Relaxed structures: SrMoO4

In SrMoO4, one Sr atom in 4 was replaced by Mg, Ru or Gd. All runs used one cell of 24 atoms, in which the atoms and the lattice relaxed.

Mg substituting for Sr in SrMoO4 (I41/a), 1 in 4, relaxed in PBEsol:
24
Lattice="2.8027 -2.6069 -5.8966 -2.4768 2.7343 -5.8093 5.3432 5.4028 -0.1971" pbc="T T T"
O 1.742 2.039 -10.835
Sr 5.521 2.863 -8.946
Mo 2.837 0.259 -8.819
O 1.943 1.654 -8.115
O 3.6 4.254 -7.923
O 0.76 4.1 -7.223
O 4.637 1.458 -7.023
O 6.256 4.184 -6.887
O -0.412 1.271 -6.493
Sr 2.696 2.812 -5.973
Sr 2.902 8.078 -6.018
Mo 5.595 5.363 -5.751
O 1.436 5.974 -5.237
O 4.254 4.56 -4.872
O 1.617 0.649 -4.59
O 4.158 1.896 -4.104
O 6.735 3.391 -4.109
O 1.374 3.446 -3.925
O -1.122 1.896 -3.843
Mg 3.227 0.254 -3.351
Mo 5.392 2.774 -3.148
O 4.639 4.046 -2.163
O 0.662 1.759 -1.709
Mo 2.532 2.622 -0.341

Mg substituting for Sr in SrMoO4 (I41/a), 1 in 4, relaxed in r2SCAN:
24
Lattice="2.8155 -2.617 -5.932 -2.4886 2.7537 -5.8484 5.3668 5.4316 -0.2022" pbc="T T T"
O 1.751 2.07 -10.917
Sr 5.546 2.887 -9.006
Mo 2.839 0.271 -8.881
O 1.955 1.679 -8.186
O 3.61 4.282 -7.97
O 0.749 4.138 -7.269
O 4.675 1.47 -7.053
O 6.279 4.216 -6.927
O -0.392 1.287 -6.523
Sr 2.918 8.126 -6.068
Sr 2.7 2.825 -6.013
Mo 0.255 -0.035 -5.591
O 1.446 5.997 -5.278
O 4.277 4.6 -4.922
O 1.622 0.633 -4.612
O 4.176 1.908 -4.115
O 6.76 3.382 -4.127
O -1.132 1.92 -3.868
O 1.37 3.46 -3.946
Mg 3.245 0.26 -3.384
Mo 5.419 2.778 -3.161
O 4.673 4.063 -2.191
O 0.643 1.789 -1.733
Mo 2.548 2.641 -0.34

Mg substituting for Sr in SrMoO4 (I41/a), 1 in 4, relaxed in HSE06:
24
Lattice="2.8234 -2.6076 -5.9633 -2.4773 2.7785 -5.8858 5.4042 5.4882 -0.2262" pbc="T T T"
O 1.787 2.151 -11.019
Sr 5.598 2.946 -9.07
Mo 2.848 0.329 -8.941
O 1.995 1.753 -8.266
O 3.633 4.343 -8.062
O 0.755 4.199 -7.322
O 4.736 1.516 -7.095
O 6.31 4.261 -6.955
O -0.337 1.283 -6.505
Sr 2.732 2.891 -6.071
Sr -2.414 2.723 -5.915
Mo 5.682 5.438 -5.822
O 1.475 6.016 -5.344
O 4.316 4.681 -4.973
O 1.631 0.586 -4.605
O 6.76 3.366 -4.197
O 4.176 1.981 -4.137
O 1.371 3.47 -3.974
O -1.146 1.985 -3.868
Mg 3.298 0.314 -3.432
Mo 5.445 2.813 -3.203
O 4.758 4.12 -2.24
O 0.615 1.864 -1.747
Mo 2.567 2.673 -0.36

Mg substituting for Sr in SrMoO4 (I41/a), 1 in 4, relaxed in HISS:
24
Lattice="2.8117 -2.6075 -5.9123 -2.4699 2.7484 -5.8237 5.3715 5.4438 -0.2099" pbc="T T T"
O 1.776 2.093 -10.896
Sr 5.562 2.901 -8.979
Mo 2.844 0.292 -8.85
O 1.981 1.692 -8.168
O 3.615 4.3 -7.973
O 0.762 4.157 -7.23
O 4.695 1.473 -7.031
O 6.281 4.23 -6.893
O -0.367 1.256 -6.462
Sr 2.951 8.135 -6.056
Sr 2.718 2.845 -6.001
Mo 5.642 5.392 -5.765
O 1.444 5.983 -5.269
O 4.301 4.62 -4.908
O 1.618 0.603 -4.586
O 4.166 1.939 -4.096
O 6.724 3.364 -4.143
O 1.361 3.449 -3.93
O -1.12 1.946 -3.831
Mg 3.265 0.284 -3.388
Mo 5.413 2.789 -3.168
O 4.706 4.067 -2.2
O 0.639 1.826 -1.727
Mo 2.548 2.648 -0.345

Ru substituting for Sr in SrMoO4 (I41/a), 1 in 4, spin-polarized, relaxed in PBEsol:
24
Lattice="2.6568 -2.6513 -5.7567 -2.6568 2.6513 -5.7567 5.3376 5.3266 0" pbc="T T T"
O 3.89 3.42 -10.585
O 1.309 1.956 -10.459
Ru 0.006 2.657 -8.614
O 1.835 1.286 -7.712
O 3.461 4.085 -7.639
O 4.5 1.224 -6.747
O -0.641 1.349 -6.747
O 0.653 3.966 -6.747
O 6.163 4.115 -6.747
Sr -2.634 2.658 -5.759
Sr 2.646 2.657 -5.759
Mo 0.069 0.043 -5.748
Mo 5.257 -0.031 -5.748
O 4.117 4.57 -4.828
O 1.36 0.707 -4.703
O -1.206 1.846 -3.888
O 1.218 3.469 -3.888
O 4.037 1.864 -3.801
O 6.626 3.474 -3.801
Mo 0.006 2.657 -2.88
Mo 5.332 2.669 -2.879
Sr 2.675 5.321 -2.888
O 0.834 1.377 -1.955
O 4.546 3.905 -1.882

Ru substituting for Sr in SrMoO4 (I41/a), 1 in 4, spin-polarized, relaxed in r2SCAN:
24
Lattice="2.6746 -2.6715 -5.8299 -2.6746 2.6715 -5.8299 5.3657 5.3594 0" pbc="T T T"
O 3.915 3.422 -10.728
O 1.333 1.971 -10.618
Ru 0.004 2.676 -8.729
Mo 2.687 5.355 -8.742
O 1.871 1.282 -7.811
O 3.462 4.11 -7.751
O 4.551 1.235 -6.814
O -0.647 1.344 -6.818
O 0.656 4.008 -6.818
O 6.172 4.132 -6.814
Mo 0.06 0.038 -5.825
Mo 5.297 -0.03 -5.825
Sr -2.655 2.676 -5.831
Sr 2.663 2.675 -5.831
O 4.133 4.617 -4.899
O 1.35 0.709 -4.788
O -1.223 1.879 -3.918
O 1.231 3.472 -3.918
O 4.07 1.896 -3.847
O 6.653 3.471 -3.847
Mo 0.004 2.676 -2.919
Sr 2.687 5.355 -2.923
O 0.811 1.398 -1.981
O 4.586 3.929 -1.921

Ru substituting for Sr in SrMoO4 (I41/a), 1 in 4, spin-polarized, relaxed in HSE06:
24
Lattice="2.6806 -2.679 -5.8694 -2.6806 2.679 -5.8694 5.3777 5.3744 0" pbc="T T T"
O 3.928 3.4 -10.815
O 1.346 1.993 -10.708
Ru 0.004 2.683 -8.794
Mo 2.693 5.37 -8.796
O 1.908 1.278 -7.871
O 3.446 4.118 -7.819
O -0.631 1.338 -6.851
O 0.639 4.029 -6.851
O 4.591 1.243 -6.839
O 6.156 4.139 -6.839
Mo 0.057 0.036 -5.865
Mo 5.313 -0.028 -5.865
Sr -2.662 2.683 -5.871
Sr 2.67 2.683 -5.871
O 4.139 4.661 -4.946
O 1.342 0.694 -4.839
O -1.232 1.911 -3.928
O 4.089 1.934 -3.867
O 6.659 3.449 -3.867
O 1.24 3.455 -3.928
Mo 0.004 2.683 -2.944
Sr 2.693 5.37 -2.941
O 0.781 1.41 -2.002
O 4.621 3.943 -1.949

Ru substituting for Sr in SrMoO4 (I41/a), 1 in 4, spin-polarized, relaxed in HISS:
24
Lattice="2.6699 -2.6677 -5.8244 -2.6699 2.6677 -5.8244 5.3536 5.3492 0" pbc="T T T"
O 3.9 3.397 -10.726
O 1.351 1.973 -10.63
Ru 0.003 2.671 -8.726
Mo 2.68 5.346 -8.732
O 1.892 1.264 -7.808
O 3.438 4.11 -7.758
O 4.565 1.227 -6.792
O -0.644 1.322 -6.798
O 0.651 4.02 -6.798
O 6.135 4.13 -6.792
Mo 0.053 0.036 -5.821
Mo 5.293 -0.029 -5.821
Sr -2.654 2.671 -5.826
Sr 2.661 2.671 -5.826
O 4.13 4.627 -4.901
O 1.326 0.702 -4.805
O -1.217 1.896 -3.898
O 1.224 3.447 -3.898
O 4.077 1.913 -3.839
O 6.623 3.443 -3.839
Mo 0.003 2.671 -2.918
Sr 2.68 5.346 -2.919
O 0.785 1.41 -1.983
O 4.592 3.914 -1.934

Gd substituting for Sr in SrMoO4 (I41/a), 1 in 4, spin-polarized, relaxed in PBEsol:
24
Lattice="2.6648 -2.6634 -5.8263 -2.6648 2.6634 -5.8263 5.3317 5.3288 0" pbc="T T T"
O 3.864 3.464 -10.696
O 1.317 1.93 -10.643
Gd 0.001 2.664 -8.736
Mo 2.666 5.328 -8.733
O 1.815 1.334 -7.86
O 3.465 4.074 -7.755
O 4.494 1.204 -6.83
O -0.7 1.341 -6.8
O 0.701 3.986 -6.8
O 6.168 4.126 -6.83
Mo 0.045 0.033 -5.827
Mo 5.285 -0.032 -5.827
Sr 2.673 2.663 -5.824
Sr 7.989 2.667 -5.824
O 4.134 4.529 -4.869
O 1.349 0.734 -4.816
O -1.231 1.855 -3.91
O 1.232 3.472 -3.91
O 3.978 1.821 -3.772
O 6.685 3.509 -3.772
Mo 0.001 2.664 -2.914
Sr 2.666 5.328 -2.923
O 0.851 1.331 -2.033
O 4.533 3.92 -1.928

Gd substituting for Sr in SrMoO4 (I41/a), 1 in 4, spin-polarized, relaxed in r2SCAN:
24
Lattice="2.6756 -2.6737 -5.8696 -2.6756 2.6737 -5.8696 5.3557 5.3518 0" pbc="T T T"
O 3.874 3.467 -10.785
O 1.324 1.947 -10.734
Gd 0.001 2.675 -8.795
Mo 2.679 5.351 -8.796
O 1.819 1.354 -7.936
O 3.477 4.097 -7.814
O 4.521 1.204 -6.868
O 6.188 4.15 -6.868
O -0.693 1.342 -6.84
O 0.695 4.008 -6.84
Mo 0.048 0.034 -5.869
Mo 5.306 -0.032 -5.869
Sr 2.681 2.678 -5.867
Sr 8.028 2.677 -5.867
O 1.353 0.729 -4.864
O 4.159 4.56 -4.915
O -1.24 1.864 -3.931
O 1.242 3.486 -3.931
O 3.997 1.83 -3.794
O 6.712 3.524 -3.794
Mo 0.001 2.675 -2.937
Sr 2.679 5.351 -2.945
O 0.859 1.322 -2.067
O 4.556 3.931 -1.944
